Relaxed structures: CoTcCl6

One point defect at a time was put into CoTcCl6: Tc-on-Cl antisite; Li interstitial. The perfect cell has 24 atoms. Its lattice was held, and the atoms relaxed.

CoTcCl6 (P-31m), spin-polarized, relaxed in r2SCAN+rVV10:
{"group": "P-31m", "cell": {"a": 6.108, "c": 5.859}, "sites": [["Cl", "6k", 0, 0.3089, 0.7427], ["Co", "1a", 0, 0, 0], ["Tc", "1b", 0, 0, 0.5]]}

CoTcCl6 (P-31m), spin-polarized, relaxed in rVV10:
{"group": "P-31m", "cell": {"a": 6.082, "c": 5.846}, "sites": [["Cl", "6k", 0, 0.3151, 0.7437], ["Co", "1a", 0, 0, 0], ["Tc", "1b", 0, 0, 0.5]]}
